Crystal record: Ca12Si3GeO4 (Pmm2)

Ca12Si3GeO4 was modelled from Ca3SiO (Imma) by replacing 25% of the Si by Ge in an ordered pattern.

How was it computed?
The geometry is from PBEsol (VASP, 520 eV cutoff) under symmetry constraints. Single-point runs followed with the hybrid HSEsol (VASP) and rSCAN (VASP). Values from the machine-learned potential SevenNet-0+D3(BJ) follow a separate relaxation.

Computing times, on virtual CPUs of a shared server
Method | k-points | One run
PBEsol (VASP) | 3×3×2 | 5.1 min on 2 CPUs
rSCAN (VASP) | 3×3×2 | 9.7 min on 2 CPUs
HSEsol (VASP) | 2×2×1 | 6.6 min on 6 CPUs
SevenNet-0+D3(BJ) | n/a | under 1 s on 1 CPU
One run is the wall time to compute the 20-atom cell from scratch, at fixed geometry with those k-points, plus any analysis of its bands, orbitals and charges, which differs between methods.

Where are the atoms?
The crystal is orthorhombic (Pmm2). Its primitive cell in extended XYZ format, in Å:
20
Lattice="6.5932 0 0 0 0 -6.6224 0 9.3379 0" pbc="T T T"
O 3.297 0.001 0
O 0 4.668 -3.311
O 0 0.001 -3.311
O 3.297 4.668 0
Ge 0 7.003 -6.611
Si 3.297 2.334 -3.303
Si 3.297 7.003 -3.318
Si 0 2.334 -0.006
Ca 0 2.334 -3.588
Ca 3.297 7.003 -0.276
Ca 3.297 2.334 -6.347
Ca 0 7.003 -3.034
Ca 4.944 4.865 -4.966
Ca 1.65 0.202 -1.658
Ca 1.649 9.142 -4.966
Ca 4.943 4.467 -1.658
Ca 1.65 4.467 -1.658
Ca 4.944 9.142 -4.966
Ca 1.649 4.865 -4.966
Ca 4.943 0.202 -1.658

What does the calculation predict?
Method | Band gap (eV) | Formation energy (eV/atom) | Volume per atom (Å³)
PBEsol | 0.02 | −1.567 | 20.39
HSEsol | 0.59 | n/a | n/a
SevenNet-0+D3(BJ) | n/a | −1.621 | 20.37
rSCAN | 0.28 | n/a | n/a

The PBEsol gap is so narrow that the bands may be crossed or inverted.

What is known of its stability?
At 0 K, SevenNet-0+D3(BJ) finds it unstable, with imaginary vibration at the zone centre (down to 38i cm⁻¹).